Relaxed structures: LaIrPd

Biaxial strain was applied to LaIrPd in the (001) plane. Positive strain is tensile. The atoms and the rest of the lattice relaxed, so that the only stress is the imposed one.

LaIrPd (Imma), +1.5% biaxial strain in the (001) plane, relaxed in r2SCAN:
{"group": "Imma", "cell": {"a": 5.519, "b": 5.555, "c": 7.638}, "sites": [["Ir", "4a", 0, 0, 0], ["La", "4e", 0, 0.25, 0.3702], ["Pd", "4d", 0.25, 0.25, 0.75]]}

LaIrPd (Imma), +1.5% biaxial strain in the (001) plane, relaxed in PBEsol:
{"group": "Imma", "cell": {"a": 5.465, "b": 5.506, "c": 7.565}, "sites": [["Ir", "4a", 0, 0, 0], ["La", "4e", 0, 0.25, 0.3709], ["Pd", "4d", 0.25, 0.25, 0.75]]}

LaIrPd (Imma), +1.5% biaxial strain in the (001) plane, relaxed in HSE06:
{"group": "Imma", "cell": {"a": 5.522, "b": 5.526, "c": 7.613}, "sites": [["Ir", "4a", 0, 0, 0], ["La", "4e", 0, 0.25, 0.3694], ["Pd", "4d", 0.25, 0.25, 0.75]]}

LaIrPd (Imma), +3% biaxial strain in the (001) plane, relaxed in r2SCAN:
{"group": "Imma", "cell": {"a": 5.601, "b": 5.637, "c": 7.482}, "sites": [["Ir", "4a", 0, 0, 0], ["La", "4e", 0, 0.25, 0.3688], ["Pd", "4d", 0.25, 0.25, 0.75]]}

LaIrPd (Imma), +3% biaxial strain in the (001) plane, relaxed in PBEsol:
{"group": "Imma", "cell": {"a": 5.546, "b": 5.588, "c": 7.418}, "sites": [["Ir", "4a", 0, 0, 0], ["La", "4e", 0, 0.25, 0.3697], ["Pd", "4d", 0.25, 0.25, 0.75]]}

LaIrPd (Imma), +3% biaxial strain in the (001) plane, relaxed in HSE06:
{"group": "Imma", "cell": {"a": 5.604, "b": 5.607, "c": 7.455}, "sites": [["Ir", "4a", 0, 0, 0], ["La", "4e", 0, 0.25, 0.3679], ["Pd", "4d", 0.25, 0.25, 0.75]]}

LaIrPd (Imma), +4.5% biaxial strain in the (001) plane, relaxed in r2SCAN:
{"group": "Imma", "cell": {"a": 5.682, "b": 5.719, "c": 7.334}, "sites": [["Ir", "4a", 0, 0, 0], ["La", "4e", 0, 0.25, 0.3673], ["Pd", "4d", 0.25, 0.25, 0.75]]}

LaIrPd (Imma), +4.5% biaxial strain in the (001) plane, relaxed in PBEsol:
{"group": "Imma", "cell": {"a": 5.627, "b": 5.669, "c": 7.276}, "sites": [["Ir", "4a", 0, 0, 0], ["La", "4e", 0, 0.25, 0.3685], ["Pd", "4d", 0.25, 0.25, 0.75]]}

LaIrPd (Imma), +4.5% biaxial strain in the (001) plane, relaxed in HSE06:
{"group": "Imma", "cell": {"a": 5.686, "b": 5.689, "c": 7.306}, "sites": [["Ir", "4a", 0, 0, 0], ["La", "4e", 0, 0.25, 0.3665], ["Pd", "4d", 0.25, 0.25, 0.75]]}

LaIrPd (Imma), +4.5% biaxial strain in the (001) plane, other dimensions held, relaxed in r2SCAN:
{"group": "Imma", "cell": {"a": 5.682, "b": 5.719, "c": 7.796}, "sites": [["Ir", "4a", 0, 0, 0], ["La", "4e", 0, 0.25, 0.3682], ["Pd", "4d", 0.25, 0.25, 0.75]]}

LaIrPd (Imma), +4.5% biaxial strain in the (001) plane, other dimensions held, relaxed in PBEsol:
{"group": "Imma", "cell": {"a": 5.627, "b": 5.669, "c": 7.714}, "sites": [["Ir", "4a", 0, 0, 0], ["La", "4e", 0, 0.25, 0.3692], ["Pd", "4d", 0.25, 0.25, 0.75]]}

LaIrPd (Imma), +4.5% biaxial strain in the (001) plane, other dimensions held, relaxed in HSE06:
{"group": "Imma", "cell": {"a": 5.686, "b": 5.689, "c": 7.777}, "sites": [["Ir", "4a", 0, 0, 0], ["La", "4e", 0, 0.25, 0.3671], ["Pd", "4d", 0.25, 0.25, 0.75]]}
